Relaxed structures: Re3Ir

Films of Re3Ir with (100) faces were cut to different thicknesses. Each has the bulk's composition, and bare surfaces. The in-plane lattice was held at the bulk's, and all atoms relaxed.

Re3Ir (I4/mmm), relaxed in PBEsol (VASP):
{"group": "I4/mmm", "cell": {"a": 3.861, "c": 7.725}, "sites": [["Ir", "2a", 0, 0, 0], ["Re", "2b", 0, 0, 0.5], ["Re", "4d", 0, 0.5, 0.25]]}

The (100) surface of Re3Ir (I4/mmm), 3.9 Å film, relaxed in PBEsol (VASP):
8
Lattice="7.7247 0 0 0 3.8609 0 0 0 14.9304" pbc="T T F"
Re 0 1.93 6.649
Ir 3.862 1.93 6.581
Re 1.931 0 6.681
Re 5.793 0 6.681
Re 1.931 1.93 8.249
Re 5.794 1.93 8.249
Ir 0 0 8.35
Re 3.862 0 8.281

The (100) surface of Re3Ir (I4/mmm), 5.8 Å film, relaxed in PBEsol (VASP):
12
Lattice="7.7247 0 0 0 3.8609 0 0 0 16.8609" pbc="T T F"
Re 1.909 0 6.576
Re 5.816 0 6.576
Re 0 1.93 6.558
Ir 3.862 1.93 6.619
Ir 0 0 8.43
Re 3.862 0 8.43
Re 1.863 1.93 8.43
Re 5.861 1.93 8.43
Ir 3.862 1.93 10.242
Re 1.909 0 10.285
Re 5.816 0 10.285
Re 0 1.93 10.303

The (100) surface of Re3Ir (I4/mmm), 7.7 Å film, relaxed in PBEsol (VASP):
16
Lattice="7.7247 0 0 0 3.8609 0 0 0 18.7913" pbc="T T F"
Re 1.899 0 6.635
Re 5.825 0 6.635
Re 0 1.93 6.592
Ir 3.862 1.93 6.584
Re 1.912 1.93 8.328
Re 5.813 1.93 8.328
Re 3.862 0 8.381
Ir 0 0 8.461
Ir 3.862 1.93 10.33
Re 0 1.93 10.411
Re 1.951 0 10.463
Re 5.774 0 10.463
Ir 0 0 12.208
Re 3.862 0 12.2
Re 1.963 1.93 12.156
Re 5.762 1.93 12.156
